Relaxed structures: Sc5AsTe4

In Sc5AsTe4, every As atom was replaced by P, Sb or Bi. Each began in the structure of Sc5AsTe4, and the atoms and the lattice relaxed within its symmetry.

Sc5AsTe4 (Immm), relaxed in BLYP (VASP):
{"group": "Immm", "cell": {"a": 4.167, "b": 5.903, "c": 21.275}, "sites": [["As", "2d", 0, 0.5, 0], ["Sc", "2a", 0, 0, 0], ["Sc", "4i", 0, 0, 0.2062], ["Sc", "4i", 0, 0, 0.4178], ["Te", "4j", 0, 0.5, 0.1934], ["Te", "4j", 0, 0.5, 0.3979]]}

Sc5AsTe4 (Immm), relaxed in r2SCAN+D3(BJ) (our DFT code):
{"group": "Immm", "cell": {"a": 4.044, "b": 5.75, "c": 20.643}, "sites": [["As", "2d", 0, 0.5, 0], ["Sc", "2a", 0, 0, 0], ["Sc", "4i", 0, 0, 0.2062], ["Sc", "4i", 0, 0, 0.4159], ["Te", "4j", 0, 0.5, 0.1927], ["Te", "4j", 0, 0.5, 0.3976]]}

Sc5PTe4 (Immm), relaxed in PBEsol (our DFT code):
{"group": "Immm", "cell": {"a": 3.952, "b": 5.657, "c": 20.689}, "sites": [["P", "2d", 0, 0.5, 0], ["Sc", "2a", 0, 0, 0], ["Sc", "4i", 0, 0, 0.209], ["Sc", "4i", 0, 0, 0.4206], ["Te", "4j", 0, 0.5, 0.1894], ["Te", "4j", 0, 0.5, 0.3964]]}

Sc5PTe4 (Immm), relaxed in r2SCAN+D3(BJ) (our DFT code):
{"group": "Immm", "cell": {"a": 3.994, "b": 5.703, "c": 20.749}, "sites": [["P", "2d", 0, 0.5, 0], ["Sc", "2a", 0, 0, 0], ["Sc", "4i", 0, 0, 0.208], ["Sc", "4i", 0, 0, 0.4206], ["Te", "4j", 0, 0.5, 0.1907], ["Te", "4j", 0, 0.5, 0.397]]}

Sc5PTe4 (Immm), relaxed in HSE06 (our DFT code):
{"group": "Immm", "cell": {"a": 3.995, "b": 5.686, "c": 20.932}, "sites": [["P", "2d", 0, 0.5, 0], ["Sc", "2a", 0, 0, 0], ["Sc", "4i", 0, 0, 0.2103], ["Sc", "4i", 0, 0, 0.4218], ["Te", "4j", 0, 0.5, 0.1895], ["Te", "4j", 0, 0.5, 0.3962]]}

Sc5SbTe4 (Immm), relaxed in PBEsol (our DFT code):
{"group": "Immm", "cell": {"a": 4.099, "b": 5.807, "c": 20.539}, "sites": [["Sb", "2d", 0, 0.5, 0], ["Sc", "2a", 0, 0, 0], ["Sc", "4i", 0, 0, 0.2014], ["Sc", "4i", 0, 0, 0.4031], ["Te", "4j", 0, 0.5, 0.1986], ["Te", "4j", 0, 0.5, 0.3992]]}

Sc5SbTe4 (Immm), relaxed in r2SCAN+D3(BJ) (our DFT code):
{"group": "Immm", "cell": {"a": 4.13, "b": 5.847, "c": 20.679}, "sites": [["Sb", "2d", 0, 0.5, 0], ["Sc", "2a", 0, 0, 0], ["Sc", "4i", 0, 0, 0.2015], ["Sc", "4i", 0, 0, 0.4037], ["Te", "4j", 0, 0.5, 0.1986], ["Te", "4j", 0, 0.5, 0.3991]]}

Sc5SbTe4 (Immm), relaxed in HSE06 (our DFT code):
{"group": "Immm", "cell": {"a": 4.135, "b": 5.855, "c": 20.725}, "sites": [["Sb", "2d", 0, 0.5, 0], ["Sc", "2a", 0, 0, 0], ["Sc", "4i", 0, 0, 0.2019], ["Sc", "4i", 0, 0, 0.4038], ["Te", "4j", 0, 0.5, 0.1983], ["Te", "4j", 0, 0.5, 0.3989]]}

Sc5BiTe4 (Immm), relaxed in PBEsol (our DFT code):
{"group": "Immm", "cell": {"a": 4.118, "b": 5.836, "c": 20.619}, "sites": [["Bi", "2d", 0, 0.5, 0], ["Sc", "2a", 0, 0, 0], ["Sc", "4i", 0, 0, 0.2], ["Sc", "4i", 0, 0, 0.3981], ["Te", "4j", 0, 0.5, 0.201], ["Te", "4j", 0, 0.5, 0.3999]]}

Sc5BiTe4 (Immm), relaxed in BLYP (VASP):
{"group": "Immm", "cell": {"a": 4.27, "b": 6.052, "c": 21.367}, "sites": [["Bi", "2d", 0, 0.5, 0], ["Sc", "2a", 0, 0, 0], ["Sc", "4i", 0, 0, 0.2003], ["Sc", "4i", 0, 0, 0.3994], ["Te", "4j", 0, 0.5, 0.2006], ["Te", "4j", 0, 0.5, 0.3996]]}

Sc5BiTe4 (Immm), relaxed in SCAN+rVV10 (VASP):
{"group": "Immm", "cell": {"a": 4.151, "b": 5.89, "c": 20.839}, "sites": [["Bi", "2d", 0, 0.5, 0], ["Sc", "2a", 0, 0, 0], ["Sc", "4i", 0, 0, 0.2013], ["Sc", "4i", 0, 0, 0.3996], ["Te", "4j", 0, 0.5, 0.1999], ["Te", "4j", 0, 0.5, 0.3993]]}

Sc5BiTe4 (Immm), relaxed in r2SCAN+D3(BJ) (our DFT code):
{"group": "Immm", "cell": {"a": 4.148, "b": 5.876, "c": 20.746}, "sites": [["Bi", "2d", 0, 0.5, 0], ["Sc", "2a", 0, 0, 0], ["Sc", "4i", 0, 0, 0.2003], ["Sc", "4i", 0, 0, 0.399], ["Te", "4j", 0, 0.5, 0.2006], ["Te", "4j", 0, 0.5, 0.3997]]}

Sc5BiTe4 (Immm), relaxed in HSE06 (our DFT code):
{"group": "Immm", "cell": {"a": 4.156, "b": 5.884, "c": 20.78}, "sites": [["Bi", "2d", 0, 0.5, 0], ["Sc", "2a", 0, 0, 0], ["Sc", "4i", 0, 0, 0.2005], ["Sc", "4i", 0, 0, 0.3987], ["Te", "4j", 0, 0.5, 0.2005], ["Te", "4j", 0, 0.5, 0.3996]]}

Sc5SbTe4 (Immm), held on the lattice of Sc5AsTe4, relaxed in r2SCAN (our DFT code):
{"group": "Immm", "cell": {"a": 4.073, "b": 5.786, "c": 20.798}, "sites": [["Sb", "2d", 0, 0.5, 0], ["Sc", "2a", 0, 0, 0], ["Sc", "4i", 0, 0, 0.2017], ["Sc", "4i", 0, 0, 0.4036], ["Te", "4j", 0, 0.5, 0.1984], ["Te", "4j", 0, 0.5, 0.399]]}

Sc5SbTe4 (Immm), held on the lattice of Sc5AsTe4, relaxed in PBEsol (our DFT code):
{"group": "Immm", "cell": {"a": 4.008, "b": 5.708, "c": 20.55}, "sites": [["Sb", "2d", 0, 0.5, 0], ["Sc", "2a", 0, 0, 0], ["Sc", "4i", 0, 0, 0.2015], ["Sc", "4i", 0, 0, 0.4027], ["Te", "4j", 0, 0.5, 0.1985], ["Te", "4j", 0, 0.5, 0.3992]]}

Sc5SbTe4 (Immm), held on the lattice of Sc5AsTe4, relaxed in r2SCAN+D3(BJ) (our DFT code):
{"group": "Immm", "cell": {"a": 4.044, "b": 5.75, "c": 20.642}, "sites": [["Sb", "2d", 0, 0.5, 0], ["Sc", "2a", 0, 0, 0], ["Sc", "4i", 0, 0, 0.2015], ["Sc", "4i", 0, 0, 0.4032], ["Te", "4j", 0, 0.5, 0.1985], ["Te", "4j", 0, 0.5, 0.3991]]}

Sc5SbTe4 (Immm), held on the lattice of Sc5AsTe4, relaxed in HSE06 (our DFT code):
{"group": "Immm", "cell": {"a": 4.047, "b": 5.743, "c": 20.771}, "sites": [["Sb", "2d", 0, 0.5, 0], ["Sc", "2a", 0, 0, 0], ["Sc", "4i", 0, 0, 0.2022], ["Sc", "4i", 0, 0, 0.4035], ["Te", "4j", 0, 0.5, 0.198], ["Te", "4j", 0, 0.5, 0.3988]]}
